Relaxed structures: Pb2HfTiO6

In Pb2HfTiO6, every Hf atom was replaced by Zr or Sn. Each began in the structure of Pb2HfTiO6, and the atoms and the lattice relaxed within its symmetry.

Pb2HfTiO6 (P4/mmm), unstable to distortion according to a learned potential, relaxed in PBE (ABINIT):
{"group": "P4/mmm", "cell": {"a": 4.082, "c": 8.077}, "sites": [["Hf", "1d", 0.5, 0.5, 0.5], ["O", "2e", 0, 0.5, 0.5], ["O", "2f", 0, 0.5, 0], ["O", "2h", 0.5, 0.5, 0.2388], ["Pb", "2g", 0, 0, 0.2375], ["Ti", "1c", 0.5, 0.5, 0]]}
